Relaxed structures: Cd6S5Se

One point defect at a time was put into Cd6S5Se: Cd interstitial; H interstitial. The perfect cell has 48 atoms. Its lattice was held, and the atoms relaxed.

A neutral Cd interstitial in Cd6S5Se (P2/m), 48-atom cell, relaxed in r2SCAN:
49
Lattice="-6.7295 -7.7698 -0.001 -6.7295 7.7698 -0.001 6.728 0 -9.5135" pbc="T T T"
Cd -0.002 -3.918 -9.459
Cd -3.297 -1.989 -9.47
Cd 3.375 -1.924 -9.499
Cd 0 0 -9.506
Cd 3.375 1.924 -9.499
Cd -3.297 1.989 -9.47
Cd -0.002 3.918 -9.459
S 1.113 -1.965 -7.958
S -2.204 0 -7.961
S 4.542 0 -8.009
S 1.113 1.965 -7.958
S -2.238 -3.906 -7.946
S -5.61 -1.929 -7.948
S -5.61 1.929 -7.948
S -2.238 3.906 -7.946
Cd 2.264 0 -6.694
Cd -1.07 -5.897 -6.425
Cd -4.557 -3.852 -6.423
Cd -1.109 -1.992 -6.402
Cd -4.457 0 -6.429
Cd -1.109 1.992 -6.402
Cd -4.557 3.852 -6.423
Cd -1.07 5.897 -6.425
S -0.248 0 -4.893
Se -3.375 -5.797 -4.791
S -0.09 -3.973 -4.845
S -6.708 0 -4.795
S -0.09 3.973 -4.845
Se -3.375 5.797 -4.791
Se -3.398 -1.968 -4.749
Se -3.398 1.968 -4.749
Cd 1.912 0 -3.737
Cd -5.602 -1.867 -3.153
Cd -5.602 1.867 -3.153
Cd -5.816 -5.251 -3.061
Cd -2.245 -3.892 -3.1
Cd -8.639 0 -3.054
Cd -2.225 0 -3.112
Cd -2.245 3.892 -3.1
Cd -5.816 5.251 -3.061
S -7.765 -1.992 -1.58
S -1.102 -1.928 -1.562
S -1.102 1.928 -1.562
S -7.765 1.992 -1.58
S -4.419 -3.84 -1.491
S -4.468 0 -1.538
S -4.419 3.84 -1.491
S -11.068 0 -1.33
Cd -13.39 0 -0.057

A neutral Cd interstitial in Cd6S5Se (P2/m), 48-atom cell, relaxed in PBEsol:
49
Lattice="-6.6647 -7.6774 -0.0007 -6.6647 7.6774 -0.0007 6.6638 0 -9.4235" pbc="T T T"
Cd -0.002 -3.875 -9.371
Cd -3.259 -1.97 -9.38
Cd 3.339 -1.896 -9.402
Cd 0.001 0 -9.419
Cd 3.339 1.896 -9.402
Cd -3.259 1.97 -9.38
Cd -0.002 3.875 -9.371
S -2.216 -3.865 -7.867
S -5.554 -1.902 -7.876
S 1.1 -1.941 -7.883
S -2.181 0 -7.886
S 4.506 0 -7.941
S -5.554 1.902 -7.876
S 1.1 1.941 -7.883
S -2.216 3.865 -7.867
Cd 2.251 0 -6.622
Cd -1.055 -5.835 -6.371
Cd -4.52 -3.806 -6.365
Cd -4.412 0 -6.368
Cd -4.52 3.806 -6.365
Cd -1.055 5.835 -6.371
Cd -1.097 -1.97 -6.343
Cd -1.097 1.97 -6.343
Se -3.336 -5.715 -4.752
S -0.099 -3.928 -4.808
S -6.645 0 -4.752
S -0.272 0 -4.843
S -0.099 3.928 -4.808
Se -3.336 5.715 -4.752
Se -3.37 -1.945 -4.703
Se -3.37 1.945 -4.703
Cd 1.887 0 -3.709
Cd -2.218 -3.843 -3.063
Cd -5.553 -1.849 -3.121
Cd -2.209 0 -3.074
Cd -5.553 1.849 -3.121
Cd -2.218 3.843 -3.063
Cd -5.759 -5.182 -3.032
Cd -8.569 0 -3.03
Cd -5.759 5.182 -3.032
S -7.685 -1.971 -1.563
S -7.685 1.971 -1.563
S -4.369 -3.795 -1.468
S -1.092 -1.903 -1.543
S -4.423 0 -1.521
S -1.092 1.903 -1.543
S -4.369 3.795 -1.468
S -10.951 0 -1.31
Cd -13.254 0 -0.065

A neutral H interstitial in Cd6S5Se (P2/m), 48-atom cell, relaxed in r2SCAN:
49
Lattice="-6.7295 -7.7698 -0.001 -6.7295 7.7698 -0.001 6.728 0 -9.5135" pbc="T T T"
Cd 0.013 -3.883 -9.494
Cd 3.364 -1.956 -9.507
Cd -3.336 -1.942 -9.487
Cd -0.031 -0.003 -9.486
Cd -3.358 1.937 -9.512
Cd 3.42 1.928 -9.489
Cd 0.007 3.878 -9.491
S -2.23 0.015 -7.951
S 4.609 -0.005 -8.001
S -2.231 3.929 -7.954
S -2.196 -3.901 -7.932
S -5.58 -1.947 -7.938
S 1.112 -1.908 -7.894
S 1.127 1.949 -7.927
S -5.576 1.958 -7.916
Cd 2.424 0.036 -6.611
Cd -1.095 2.048 -6.451
Cd -4.512 -3.872 -6.382
Cd -1.105 -1.979 -6.376
Cd -4.511 0 -6.383
Cd -4.513 3.88 -6.373
Cd -1.046 -5.813 -6.338
Cd -1.057 5.833 -6.346
Se -3.404 -5.853 -4.767
S -6.739 -3.856 -4.752
Se -3.436 5.864 -4.751
Se -3.348 -1.941 -4.727
H 1.105 -0.5 -4.727
S -6.726 0.013 -4.749
S -0.133 0.067 -4.748
Se -3.288 1.908 -4.729
S -6.704 3.897 -4.719
Cd -5.625 -5.76 -3.103
Cd -2.199 -3.9 -3.113
Cd -5.648 -1.943 -3.138
Cd -8.919 0 -3.111
Cd -5.63 1.918 -3.138
Cd -2.183 3.885 -3.112
Cd -2.307 -0.027 -2.963
Cd -5.579 5.632 -2.956
S -7.846 -1.952 -1.568
S -1.09 -1.96 -1.562
S -11.228 -0.025 -1.59
S -7.841 1.944 -1.566
S -1.081 1.931 -1.562
S -4.488 -3.883 -1.53
S -4.523 -0.019 -1.497
S -4.441 3.806 -1.496
Cd -13.373 0.004 -0.022

A neutral H interstitial in Cd6S5Se (P2/m), 48-atom cell, relaxed in PBEsol:
49
Lattice="-6.6647 -7.6774 -0.0007 -6.6647 7.6774 -0.0007 6.6638 0 -9.4235" pbc="T T T"
Cd 0.013 -3.835 -9.405
Cd -3.305 -1.92 -9.396
Cd 3.329 -1.934 -9.415
Cd -0.034 -0.003 -9.394
Cd -3.324 1.915 -9.42
Cd 3.39 1.902 -9.396
Cd 0.006 3.834 -9.401
S -2.171 -3.854 -7.855
S -5.526 -1.922 -7.865
S -2.21 0.015 -7.874
S 4.579 -0.007 -7.93
S 1.116 1.93 -7.855
S -2.209 3.884 -7.875
S 1.097 -1.885 -7.82
S -5.52 1.936 -7.841
Cd 2.404 0.04 -6.561
Cd -1.076 2.011 -6.382
Cd -1.036 -5.742 -6.279
Cd -4.471 -3.822 -6.324
Cd -1.089 -1.947 -6.307
Cd -4.473 0.001 -6.324
Cd -4.471 3.832 -6.315
Cd -1.047 5.762 -6.286
Se -3.375 -5.781 -4.722
S -6.68 -3.806 -4.706
Se -3.317 -1.915 -4.681
H 1.129 -0.519 -4.711
S -6.663 0.014 -4.703
S -0.132 0.065 -4.696
Se -3.253 1.884 -4.681
S -6.639 3.85 -4.672
Se -3.419 5.803 -4.708
Cd -5.577 -5.703 -3.081
Cd -2.178 -3.854 -3.081
Cd -5.594 -1.921 -3.104
Cd -8.829 0.002 -3.081
Cd -5.576 1.898 -3.105
Cd -2.165 3.842 -3.079
Cd -2.284 -0.025 -2.93
Cd -5.535 5.572 -2.927
S -7.774 -1.929 -1.554
S -11.115 -0.026 -1.577
S -4.448 -3.84 -1.515
S -1.084 -1.937 -1.543
S -4.486 -0.02 -1.476
S -7.765 1.922 -1.549
S -1.069 1.908 -1.546
S -4.397 3.757 -1.478
Cd -13.238 0.006 -0.026
